Relaxed structures: ZnO

In ZnO, every Zn atom was replaced by Mg or Cd. Each began in the structure of ZnO, and the atoms and the lattice relaxed within its symmetry.

MgO (Fm-3m), relaxed in r2SCAN+D3(BJ) (GPAW):
{"group": "Fm-3m", "cell": {"a": 4.191}, "sites": [["Mg", "4a", 0, 0, 0], ["O", "4b", 0, 0, 0.5]]}

CdO (Fm-3m), relaxed in WC (ABINIT):
{"group": "Fm-3m", "cell": {"a": 4.694}, "sites": [["Cd", "4a", 0, 0, 0], ["O", "4b", 0, 0, 0.5]]}
